Computed properties of La2Zn2SiGe (P-6m2)

This crystal was built from EuZnSi (P63/mmc) by making a 1 + 1 superlattice of Si and Ge (0001) planes, then replacing Eu by La.

Method
The geometry is from PBEsol (VASP, 500 eV cutoff) under symmetry constraints. Values from the machine-learned potential PET-OMat-S, r2SCAN (VASP) and mBEEF (VASP) follow a separate relaxation.

Computing times, on virtual CPUs of a shared Intel Xeon server
Method | k-points | One run
PBEsol (VASP) | 11×11×5 | 2.8 min on 1 CPU
r2SCAN (VASP) | 11×11×5 | 69 s on 16 CPUs
mBEEF (VASP) | 11×11×5 | 76 s on 16 CPUs
PET-OMat-S | n/a | under 1 s on 1 CPU
One run is the wall time to compute the 6-atom cell from scratch, at fixed geometry with those k-points, plus any analysis of its bands, orbitals and charges, which differs between methods.

mBEEF is a meta-GGA that was fitted to molecules, solids and adsorption together. The density of states is a broadened average over interpolated bands, and can be 20% or more from the value at the Fermi level itself.

Structure
The crystal is hexagonal (P-6m2). Its primitive cell in JSON:
{"lattice_angstrom": [[4.2057, 0.0, 0.0], [-2.1029, 3.6423, 0.0], [0.0, 0.0, 8.633]], "species": ["Ge", "Si", "Zn", "Zn", "La", "La"], "fractional": [[0.6667, 0.3333, 0.75], [0.3333, 0.6667, 0.25], [0.6667, 0.3333, 0.25], [0.3333, 0.6667, 0.75], [0.0, 0.0, 0.0019], [0.0, 0.0, 0.4981]]}

Properties
Formation energy (eV/atom): PBEsol gives −0.691, PET-OMat-S gives −0.677, r2SCAN gives −0.766
Volume per atom (Å³): PBEsol gives 22.04, PET-OMat-S gives 22.98, r2SCAN gives 22.83, mBEEF gives 22.63
Bulk modulus (GPa): PET-OMat-S gives 73
Density of states at E_F (states/eV per atom): PBEsol gives 0.74, r2SCAN gives 0.62, mBEEF gives 0.63

It has no band gap in PBEsol.

Stability
At 0 K, PET-OMat-S finds no imaginary vibration in a supercell of 24 atoms.